Relaxed structures: MoReS2Te2

In MoReS2Te2, every Mo atom was replaced by V, Nb or W. Each began in the structure of MoReS2Te2, and the atoms and the lattice relaxed within its symmetry.

VReS2Te2 (Pm), held on the lattice of MoReS2Te2, relaxed in PBE+D3(BJ) (VASP):
{"group": "Pm", "cell": {"a": 5.79, "b": 3.242, "c": 13.3, "beta": 93.87}, "sites": [["Re", "1a", 0.1924, 0, 0.2509], ["Re", "1b", 0.5982, 0.5, 0.2495], ["S", "1a", 0.1659, 0, 0.6353], ["S", "1a", 0.2025, 0, 0.8609], ["S", "1a", 0.8139, 0, 0.1556], ["S", "1b", 0.3281, 0.5, 0.3725], ["Te", "1a", 0.8476, 0, 0.3835], ["Te", "1b", 0.2891, 0.5, 0.0901], ["Te", "1b", 0.6579, 0.5, 0.616], ["Te", "1b", 0.6994, 0.5, 0.8867], ["V", "1a", 0.8834, 0, 0.7496], ["V", "1b", 0.3216, 0.5, 0.7493]]}
